Monoclinic Al4N2PSb from first principles

Al4N2PSb was built from Ga4N2PSb (Cm; itself made from GaP by substitution) by replacing Ga by Al.

Structure relaxed by r2SCAN+rVV10 in the program VASP.

Computing times, on virtual CPUs of a shared Intel Xeon server
Method | k-points | One run
r2SCAN+rVV10 (VASP) | 11×11×6 | 3.4 min on 8 CPUs
One run is the wall time to compute the 8-atom cell from scratch, at fixed geometry with those k-points, plus any analysis of its bands, orbitals and charges, which differs between methods.

The formation energy's elemental references include orthorhombic P. The density of states is a broadened average over interpolated bands, and can be 20% or more from the value at the Fermi level itself.

The crystal is monoclinic (Cm). Its primitive cell in JSON:
{"lattice_angstrom": [[6.1803, -1.6846, -0.1077], [6.1803, 1.6846, -0.1077], [-1.2102, 0.0, 6.2701]], "species": ["N", "N", "P", "Al", "Al", "Al", "Al", "Sb"], "fractional": [[0.0633, 0.0633, 0.0558], [0.9346, 0.9346, 0.9483], [0.62, 0.62, 0.5807], [0.6212, 0.6212, 0.2033], [0.8183, 0.8183, 0.1137], [0.1602, 0.1602, 0.8427], [0.3744, 0.3744, 0.8211], [0.4079, 0.4079, 0.4344]]}

Property | r2SCAN+rVV10
Formation energy (eV/atom) | −0.181
Volume per atom (Å³) | 16.27
Density of states at E_F (states/eV per atom) | 0.19

It has no band gap in r2SCAN+rVV10.